Relaxed structures: ScAuSn

Hydrostatic pressure was applied to ScAuSn. The atoms and the lattice relaxed at each pressure.

ScAuSn (F-43m), relaxed in HSE06 (VASP):
{"group": "F-43m", "cell": {"a": 6.461}, "sites": [["Au", "4c", 0.25, 0.25, 0.25], ["Sc", "4a", 0, 0, 0], ["Sn", "4b", 0, 0, 0.5]]}

ScAuSn (F-43m), at 2 GPa, relaxed in HSE06 (VASP):
{"group": "F-43m", "cell": {"a": 6.42}, "sites": [["Au", "4c", 0.25, 0.25, 0.25], ["Sc", "4a", 0, 0, 0], ["Sn", "4b", 0, 0, 0.5]]}

ScAuSn (F-43m), at 2 GPa, relaxed in PBEsol (Quantum ESPRESSO):
{"group": "F-43m", "cell": {"a": 6.375}, "sites": [["Au", "4c", 0.25, 0.25, 0.25], ["Sc", "4a", 0, 0, 0], ["Sn", "4b", 0, 0, 0.5]]}

ScAuSn (F-43m), at 2 GPa, relaxed in r2SCAN (VASP):
{"group": "F-43m", "cell": {"a": 6.43}, "sites": [["Au", "4c", 0.25, 0.25, 0.25], ["Sc", "4a", 0, 0, 0], ["Sn", "4b", 0, 0, 0.5]]}

ScAuSn (F-43m), at 2 GPa, relaxed in AM05 (VASP):
{"group": "F-43m", "cell": {"a": 6.378}, "sites": [["Au", "4c", 0.25, 0.25, 0.25], ["Sc", "4a", 0, 0, 0], ["Sn", "4b", 0, 0, 0.5]]}

ScAuSn (F-43m), at 4 GPa, relaxed in HSE06 (VASP):
{"group": "F-43m", "cell": {"a": 6.383}, "sites": [["Au", "4c", 0.25, 0.25, 0.25], ["Sc", "4a", 0, 0, 0], ["Sn", "4b", 0, 0, 0.5]]}

ScAuSn (F-43m), at 4 GPa, relaxed in PBEsol (Quantum ESPRESSO):
{"group": "F-43m", "cell": {"a": 6.339}, "sites": [["Au", "4c", 0.25, 0.25, 0.25], ["Sc", "4a", 0, 0, 0], ["Sn", "4b", 0, 0, 0.5]]}

ScAuSn (F-43m), at 4 GPa, relaxed in r2SCAN (VASP):
{"group": "F-43m", "cell": {"a": 6.392}, "sites": [["Au", "4c", 0.25, 0.25, 0.25], ["Sc", "4a", 0, 0, 0], ["Sn", "4b", 0, 0, 0.5]]}

ScAuSn (F-43m), at 4 GPa, relaxed in AM05 (VASP):
{"group": "F-43m", "cell": {"a": 6.341}, "sites": [["Au", "4c", 0.25, 0.25, 0.25], ["Sc", "4a", 0, 0, 0], ["Sn", "4b", 0, 0, 0.5]]}

ScAuSn (F-43m), at 8 GPa, relaxed in HSE06 (VASP):
{"group": "F-43m", "cell": {"a": 6.317}, "sites": [["Au", "4c", 0.25, 0.25, 0.25], ["Sc", "4a", 0, 0, 0], ["Sn", "4b", 0, 0, 0.5]]}

ScAuSn (F-43m), at 8 GPa, relaxed in PBEsol (Quantum ESPRESSO):
{"group": "F-43m", "cell": {"a": 6.274}, "sites": [["Au", "4c", 0.25, 0.25, 0.25], ["Sc", "4a", 0, 0, 0], ["Sn", "4b", 0, 0, 0.5]]}

ScAuSn (F-43m), at 8 GPa, relaxed in r2SCAN (VASP):
{"group": "F-43m", "cell": {"a": 6.326}, "sites": [["Au", "4c", 0.25, 0.25, 0.25], ["Sc", "4a", 0, 0, 0], ["Sn", "4b", 0, 0, 0.5]]}

ScAuSn (F-43m), at 8 GPa, relaxed in AM05 (VASP):
{"group": "F-43m", "cell": {"a": 6.276}, "sites": [["Au", "4c", 0.25, 0.25, 0.25], ["Sc", "4a", 0, 0, 0], ["Sn", "4b", 0, 0, 0.5]]}
